Relaxed structures: CaBi2SnO6

One point defect at a time was put into CaBi2SnO6: O vacancy (3-fold site); He interstitial. The perfect cell has 40 atoms. Its lattice was held, and the atoms relaxed.

CaBi2SnO6 (R3), relaxed in HSE06:
{"group": "R3", "cell": {"a": 5.896, "c": 14.996}, "sites": [["Bi", "3a", 0, 0, 0.2886], ["Bi", "3a", 0, 0, 0.7872], ["Ca", "3a", 0, 0, 0.0005], ["O", "9b", 0.0928, 0.3456, 0.5527], ["O", "9b", 0.0937, 0.7048, 0.0598], ["Sn", "3a", 0, 0, 0.4918]]}

A neutral O vacancy (3-fold site) in CaBi2SnO6 (R3), 40-atom cell, relaxed in HSE06:
39
Lattice="5.8956 -3.4038 4.9987 0 -6.8077 -4.9987 5.8956 3.4038 -4.9987" pbc="T T T"
O 8.319 -3.372 -6.716
O 4.67 -1.306 -6.689
Bi 5.881 -3.348 -5.575
Ca 2.95 -1.729 -4.999
Ca 8.844 -1.745 -5.01
Ca 5.927 -6.682 -4.918
O 6.789 -2.046 -4.19
O 9.854 -7.377 -4.081
O 3.884 -7.343 -4.105
O 0.641 -4.799 -4.097
O 4.313 -3.235 -4.055
O 10.265 -3.233 -4.1
O 3.532 0.259 -4.14
O 7.251 1.846 -4.137
O 6.509 -4.73 -3.97
Bi 5.943 0.16 -3.312
Bi 2.997 -5.098 -3.204
Bi 8.832 -5.082 -3.172
Sn 5.85 -3.252 -2.41
O 1.639 0.377 -1.759
O 4.684 -9.017 -1.699
O 8.381 -6.776 -1.714
O 4.62 -4.875 -1.696
O 7.797 -3.868 -1.71
O 1.845 -3.795 -1.746
O 11.35 -1.654 -1.729
O 7.479 0.432 -1.739
O 4.666 1.053 -1.713
Bi 5.877 -6.771 -0.71
Bi 2.942 -1.759 -0.687
Bi 8.882 -1.74 -0.686
Ca 5.89 -10.148 -0.01
O 6.79 -5.536 0.856
O 3.458 -3.15 0.903
O 7.323 -1.483 0.854
Bi 5.896 -3.431 1.788
Sn 5.921 -6.825 2.353
Sn 2.952 -1.706 2.393
Sn 8.843 -1.723 2.358

A neutral O vacancy (3-fold site) in CaBi2SnO6 (R3), 40-atom cell, relaxed in PBEsol:
39
Lattice="5.8585 -3.3824 4.924 0 -6.7648 -4.924 5.8585 3.3824 -4.924" pbc="T T T"
O 8.18 -3.348 -6.563
O 4.683 -1.367 -6.543
Bi 5.852 -3.34 -5.626
Ca 5.906 -6.651 -4.832
O 6.726 -2.015 -4.148
O 3.592 0.253 -4.065
O 7.209 1.802 -4.081
O 9.748 -7.258 -3.991
O 3.857 -7.222 -4.006
O 0.673 -4.785 -4.02
O 4.261 -3.246 -4.003
O 10.153 -3.246 -4.015
O 6.505 -4.713 -3.906
Bi 5.879 0.093 -3.297
Bi 2.983 -5.06 -3.247
Bi 8.773 -5.045 -3.22
Sn 5.813 -3.217 -2.398
O 4.617 -4.873 -1.654
O 7.79 -3.766 -1.671
O 1.854 -3.682 -1.671
O 1.678 0.276 -1.675
O 4.688 -8.871 -1.613
O 8.233 -6.746 -1.636
O 11.166 -1.656 -1.635
O 7.49 0.365 -1.644
O 4.654 1.099 -1.618
Bi 5.841 -6.756 -0.798
Bi 2.929 -1.715 -0.778
Bi 8.843 -1.719 -0.779
Ca 5.849 -10.105 0
Ca 2.934 -5.096 -0.021
Ca 8.782 -5.096 -0.014
O 6.726 -5.456 0.863
O 3.524 -3.127 0.91
O 7.221 -1.557 0.88
Bi 5.844 -3.392 1.675
Sn 5.875 -6.773 2.332
Sn 8.78 -1.721 2.343
Sn 2.925 -1.692 2.368

A neutral O vacancy (3-fold site) in CaBi2SnO6 (R3), 40-atom cell, relaxed in r2SCAN:
39
Lattice="5.8907 -3.401 4.9334 0 -6.802 -4.9334 5.8907 3.401 -4.9334" pbc="T T T"
O 8.266 -3.363 -6.586
O 4.709 -1.346 -6.553
Bi 5.891 -3.343 -5.598
Ca 2.95 -1.737 -4.939
Ca 8.842 -1.728 -4.941
Ca 5.93 -6.687 -4.848
O 6.775 -2.054 -4.137
O 3.563 0.255 -4.089
O 7.251 1.847 -4.082
O 3.879 -7.287 -4.019
O 9.817 -7.345 -4.017
O 0.657 -4.797 -4.025
O 4.311 -3.263 -4.005
O 10.235 -3.245 -4.022
O 6.538 -4.74 -3.912
Bi 5.924 0.14 -3.306
Bi 3.006 -5.095 -3.227
Bi 8.809 -5.075 -3.205
Sn 5.851 -3.244 -2.391
O 8.326 -6.782 -1.663
O 4.632 -4.889 -1.668
O 7.819 -3.834 -1.684
O 1.855 -3.733 -1.68
O 11.272 -1.665 -1.653
O 1.652 0.328 -1.706
O 7.491 0.416 -1.682
O 4.66 1.066 -1.66
O 4.689 -8.955 -1.637
Bi 5.871 -6.78 -0.762
Bi 8.897 -1.744 -0.753
Bi 2.939 -1.745 -0.748
Ca 5.878 -10.143 0
O 6.774 -5.507 0.865
O 3.491 -3.132 0.901
O 7.281 -1.539 0.865
Bi 5.889 -3.411 1.704
Sn 5.913 -6.812 2.343
Sn 8.825 -1.729 2.336
Sn 2.941 -1.695 2.372

A neutral He interstitial in CaBi2SnO6 (R3), 40-atom cell, relaxed in HSE06:
41
Lattice="5.8956 -3.4038 4.9987 0 -6.8077 -4.9987 5.8956 3.4038 -4.9987" pbc="T T T"
He 5.886 -3.392 -7.962
O 4.71 -5.566 -6.734
O 8.356 -3.324 -6.734
O 4.591 -1.288 -6.735
Bi 5.886 -3.393 -5.502
Ca 5.863 -6.797 -4.974
Ca 2.949 -1.671 -4.974
Ca 8.846 -1.711 -4.975
O 9.73 -7.233 -4.159
O 0.638 -4.801 -4.16
O 7.29 1.857 -4.159
O 3.824 -7.272 -4.141
O 10.275 -3.239 -4.141
O 3.558 0.333 -4.142
O 6.402 -4.848 -3.985
O 4.367 -3.111 -3.984
O 6.89 -2.218 -3.984
Bi 2.924 -5.083 -3.174
Bi 8.831 -5.113 -3.174
Bi 5.903 0.017 -3.173
Sn 5.886 -3.393 -2.503
O 4.721 -8.947 -1.766
O 11.278 -1.625 -1.766
O 1.66 0.393 -1.766
O 8.404 -6.75 -1.702
O 1.72 -3.896 -1.703
O 7.533 0.467 -1.703
O 4.571 -4.669 -1.636
O 7.648 -3.893 -1.634
O 5.438 -1.616 -1.634
Bi 5.913 -6.787 -0.703
Bi 2.933 -1.718 -0.702
Bi 8.812 -1.673 -0.703
O 6.825 -5.572 0.893
O 3.529 -3.117 0.894
O 7.303 -1.49 0.894
Bi 5.886 -3.393 1.741
Sn 5.878 -6.805 2.347
Sn 2.935 -1.68 2.347
Sn 8.844 -1.694 2.347
Ca 5.886 -3.393 4.899

A neutral He interstitial in CaBi2SnO6 (R3), 40-atom cell, relaxed in PBEsol:
41
Lattice="5.8585 -3.3824 4.924 0 -6.7648 -4.924 5.8585 3.3824 -4.924" pbc="T T T"
He 5.849 -3.371 -7.881
O 4.721 -5.444 -6.58
O 8.208 -3.312 -6.579
O 4.618 -1.359 -6.58
Bi 5.849 -3.372 -5.504
Ca 5.821 -6.751 -4.899
Ca 2.937 -1.658 -4.899
Ca 8.789 -1.706 -4.899
O 3.763 -7.167 -4.072
O 9.648 -7.125 -4.088
O 0.698 -4.785 -4.088
O 10.179 -3.28 -4.072
O 3.605 0.333 -4.072
O 7.2 1.796 -4.088
O 6.432 -4.829 -3.9
O 4.295 -3.147 -3.9
O 6.82 -2.138 -3.9
Bi 2.895 -5.053 -3.209
Bi 8.782 -5.089 -3.209
Bi 5.869 0.028 -3.209
Sn 5.849 -3.371 -2.447
O 4.728 -8.809 -1.708
O 11.119 -1.623 -1.708
O 1.699 0.318 -1.708
O 8.279 -6.709 -1.625
O 1.744 -3.808 -1.625
O 7.524 0.402 -1.625
O 4.606 -4.717 -1.547
O 7.635 -3.775 -1.548
O 5.305 -1.623 -1.548
Bi 5.876 -6.741 -0.799
Bi 2.917 -1.71 -0.799
Bi 8.754 -1.663 -0.799
O 6.768 -5.492 0.896
O 3.553 -3.107 0.896
O 7.226 -1.516 0.896
Bi 5.849 -3.371 1.614
Sn 5.842 -6.769 2.322
Sn 2.91 -1.667 2.322
Sn 8.794 -1.678 2.322
Ca 5.849 -3.371 4.798

A neutral He interstitial in CaBi2SnO6 (R3), 40-atom cell, relaxed in r2SCAN:
41
Lattice="5.8907 -3.401 4.9334 0 -6.802 -4.9334 5.8907 3.401 -4.9334" pbc="T T T"
He 5.882 -3.391 -7.881
O 4.727 -5.518 -6.621
O 8.301 -3.325 -6.621
O 4.615 -1.327 -6.621
Bi 5.881 -3.39 -5.467
Ca 5.852 -6.787 -4.903
Ca 2.953 -1.666 -4.903
Ca 8.838 -1.716 -4.903
O 3.789 -7.238 -4.092
O 9.707 -7.187 -4.1
O 0.68 -4.805 -4.1
O 10.259 -3.279 -4.092
O 3.595 0.346 -4.092
O 7.256 1.822 -4.1
O 6.423 -4.851 -3.903
O 4.345 -3.128 -3.903
O 6.875 -2.19 -3.903
Bi 2.906 -5.082 -3.191
Bi 8.834 -5.12 -3.191
Bi 5.903 0.032 -3.191
Sn 5.881 -3.39 -2.44
O 4.734 -8.894 -1.728
O 11.221 -1.632 -1.728
O 1.688 0.356 -1.728
O 8.372 -6.744 -1.646
O 4.61 -4.709 -1.56
O 1.731 -3.87 -1.646
O 7.659 -3.83 -1.56
O 5.374 -1.629 -1.56
O 7.54 0.444 -1.647
Bi 5.907 -6.775 -0.771
Bi 2.937 -1.72 -0.771
Bi 8.799 -1.676 -0.771
O 6.811 -5.548 0.891
O 3.547 -3.117 0.891
O 7.285 -1.505 0.891
Bi 5.881 -3.39 1.644
Sn 5.875 -6.805 2.322
Sn 2.926 -1.678 2.322
Sn 8.841 -1.687 2.322
Ca 5.881 -3.39 4.817
